Relaxed structures: Mg6ZnGa

One point defect at a time was put into Mg6ZnGa: Ga-on-Zn antisite; B interstitial; C interstitial. The perfect cell has 32 atoms. Its lattice was held, and the atoms relaxed.

Mg6ZnGa (C2/m), relaxed in r2SCAN:
{"group": "C2/m", "cell": {"a": 6.22, "b": 6.22, "c": 8.952, "beta": 110.33}, "sites": [["Ga", "2b", 0, 0.5, 0], ["Mg", "4i", 0.2494, 0, 0.4986], ["Mg", "8j", 0.1394, 0.25, 0.7792], ["Zn", "2a", 0, 0, 0]]}

Mg6ZnGa (C2/m), relaxed in PBEsol:
{"group": "C2/m", "cell": {"a": 6.218, "b": 6.218, "c": 8.936, "beta": 110.36}, "sites": [["Ga", "2b", 0, 0.5, 0], ["Mg", "4i", 0.2493, 0, 0.4989], ["Mg", "8j", 0.1395, 0.25, 0.7786], ["Zn", "2a", 0, 0, 0]]}

A neutral Ga-on-Zn antisite in Mg6ZnGa (C2/m), 32-atom cell, relaxed in r2SCAN:
{"group": "C2/m", "cell": {"a": 12.44, "b": 12.44, "c": 8.952, "beta": 110.33}, "sites": [["Ga", "2a", 0, 0, 0], ["Ga", "4g", 0, 0.2522, 0], ["Ga", "4i", 0.248, 0.5, 0.9999], ["Mg", "4i", 0.1244, 0, 0.4986], ["Mg", "4i", 0.1249, 0.5, 0.4991], ["Mg", "8j", 0.069, 0.3752, 0.7762], ["Mg", "8j", 0.0701, 0.1256, 0.777], ["Mg", "8j", 0.1254, 0.2498, 0.5011], ["Mg", "8j", 0.1807, 0.3752, 0.2235], ["Mg", "8j", 0.1813, 0.1257, 0.2231], ["Zn", "2b", 0, 0.5, 0], ["Zn", "4e", 0.25, 0.25, 0]]}

A neutral Ga-on-Zn antisite in Mg6ZnGa (C2/m), 32-atom cell, relaxed in PBEsol:
{"group": "C2/m", "cell": {"a": 12.436, "b": 12.436, "c": 8.936, "beta": 110.36}, "sites": [["Ga", "2a", 0, 0, 0], ["Ga", "4g", 0, 0.2511, 0], ["Ga", "4i", 0.2492, 0.5, 0.9999], ["Mg", "4i", 0.1246, 0, 0.499], ["Mg", "4i", 0.1247, 0.5, 0.499], ["Mg", "8j", 0.0692, 0.3752, 0.7764], ["Mg", "8j", 0.0699, 0.1257, 0.776], ["Mg", "8j", 0.1253, 0.2499, 0.5007], ["Mg", "8j", 0.1807, 0.3752, 0.2233], ["Mg", "8j", 0.1817, 0.1258, 0.2241], ["Zn", "2b", 0, 0.5, 0], ["Zn", "4e", 0.25, 0.25, 0]]}

A neutral B interstitial in Mg6ZnGa (C2/m), 32-atom cell, relaxed in r2SCAN:
33
Lattice="0 8.7965 0 8.7965 0 0 -2.1991 -2.1991 -8.3942" pbc="T T T"
Zn 2.125 2.293 -8.333
Ga 0.083 4.335 -8.318
Mg 2.238 -0.027 -6.658
Mg 4.406 2.192 -6.618
Mg 6.563 4.432 -6.647
Mg -0.006 6.609 -6.602
Mg 6.561 -0.028 -6.512
Mg -0.005 2.192 -6.474
Mg 2.234 4.423 -6.454
Mg 4.405 6.604 -6.512
Mg 0.024 -0.078 -4.178
Mg 4.383 -0.015 -4.184
B 0.001 2.198 -4.197
Mg 2.277 2.176 -4.216
Mg 6.521 2.218 -4.211
Mg 4.411 4.412 -4.175
Mg -0.019 4.475 -4.183
Mg 2.214 6.613 -4.21
Mg 6.584 6.585 -4.22
Mg 6.572 -0.035 -1.94
Mg 0.007 2.205 -1.92
Mg 2.227 4.435 -1.882
Mg 4.391 6.591 -1.882
Mg 4.387 2.205 -1.792
Mg 0.008 6.59 -1.776
Mg 2.227 -0.039 -1.737
Mg 6.563 4.432 -1.747
Zn 8.703 0.074 -0.061
Ga 6.661 2.116 -0.076
Ga 2.13 2.269 0
Zn 0.077 4.321 0
Ga 6.516 6.679 0
Zn 4.49 8.705 0

A neutral B interstitial in Mg6ZnGa (C2/m), 32-atom cell, relaxed in PBEsol:
33
Lattice="0 8.7933 0 8.7933 0 0 -2.1983 -2.1983 -8.3775" pbc="T T T"
Zn 2.135 2.28 -8.321
Ga 0.075 4.342 -8.307
Mg 2.235 -0.026 -6.625
Mg 4.404 2.191 -6.59
Mg 6.564 4.429 -6.618
Mg -0.005 6.606 -6.574
Mg 6.561 -0.026 -6.496
Mg -0.005 2.192 -6.47
Mg 4.404 6.602 -6.497
Mg 2.23 4.42 -6.441
Mg 0.022 -0.082 -4.173
Mg 4.381 -0.013 -4.179
B 0.001 2.197 -4.189
Mg 2.28 2.177 -4.204
Mg 6.515 2.216 -4.2
Mg 4.409 4.408 -4.171
Mg -0.017 4.477 -4.178
Mg 2.211 6.61 -4.199
Mg 6.584 6.582 -4.206
Mg 6.572 -0.032 -1.936
Mg 0.006 2.203 -1.908
Mg 2.224 4.431 -1.881
Mg 4.39 6.588 -1.881
Mg 2.224 -0.037 -1.752
Mg 4.386 2.204 -1.804
Mg 6.562 4.428 -1.76
Mg 0.007 6.587 -1.787
Zn 8.712 0.063 -0.057
Ga 6.65 2.123 -0.071
Ga 2.136 2.26 0
Zn 0.067 4.33 0
Ga 6.52 6.67 0
Zn 4.478 8.712 0

A neutral C interstitial in Mg6ZnGa (C2/m), 32-atom cell, relaxed in r2SCAN:
33
Lattice="0 8.7965 0 8.7965 0 0 -2.1991 -2.1991 -8.3942" pbc="T T T"
Zn 2.1 2.292 -8.306
Ga 0.079 4.311 -8.298
Mg 2.249 -0.042 -6.676
Mg 6.552 4.447 -6.669
Mg 4.411 2.192 -6.605
Mg -0.006 6.613 -6.595
Mg 6.544 -0.047 -6.514
Mg 2.254 4.447 -6.462
Mg 4.41 6.608 -6.503
Mg -0.01 2.185 -6.393
Mg 0.016 0.007 -4.177
Mg 4.376 0.019 -4.185
C -0.001 2.2 -4.197
Mg 2.193 2.184 -4.217
Mg 6.603 2.213 -4.203
Mg -0.014 4.392 -4.191
Mg 4.419 4.379 -4.181
Mg 2.18 6.619 -4.209
Mg 6.617 6.576 -4.213
Mg 0.014 2.21 -2.001
Mg 6.549 -0.055 -1.932
Mg 2.246 4.451 -1.88
Mg 4.388 6.586 -1.891
Mg 4.383 2.206 -1.799
Mg 0.008 6.584 -1.789
Mg 2.241 -0.05 -1.718
Mg 6.549 4.444 -1.726
Zn 8.704 0.099 -0.088
Ga 6.684 2.12 -0.096
Ga 2.113 2.285 0
Zn 0.099 4.299 0
Ga 6.517 6.678 0
Zn 4.491 8.704 0

A neutral C interstitial in Mg6ZnGa (C2/m), 32-atom cell, relaxed in PBEsol:
33
Lattice="0 8.7933 0 8.7933 0 0 -2.1983 -2.1983 -8.3775" pbc="T T T"
Zn 2.105 2.285 -8.296
Ga 0.074 4.313 -8.289
Mg 2.245 -0.039 -6.647
Mg 4.409 2.192 -6.582
Mg 6.552 4.443 -6.64
Mg -0.005 6.609 -6.573
Mg 6.545 -0.044 -6.492
Mg 4.408 6.605 -6.484
Mg -0.009 2.186 -6.388
Mg 2.25 4.442 -6.445
Mg 0.015 0 -4.171
Mg 4.373 0.021 -4.18
C 0 2.199 -4.189
Mg 2.199 2.183 -4.206
Mg 6.594 2.212 -4.191
Mg -0.014 4.397 -4.186
Mg 4.419 4.375 -4.175
Mg 2.178 6.618 -4.198
Mg 6.616 6.572 -4.202
Mg 0.012 2.208 -1.989
Mg 6.55 -0.051 -1.933
Mg 2.242 4.446 -1.886
Mg 4.387 6.583 -1.893
Mg 4.382 2.204 -1.805
Mg 0.006 6.583 -1.795
Mg 2.237 -0.047 -1.731
Mg 6.549 4.439 -1.738
Zn 8.707 0.093 -0.082
Ga 6.679 2.124 -0.089
Ga 2.114 2.282 0
Zn 0.093 4.304 0
Ga 6.519 6.671 0
Zn 4.484 8.706 0
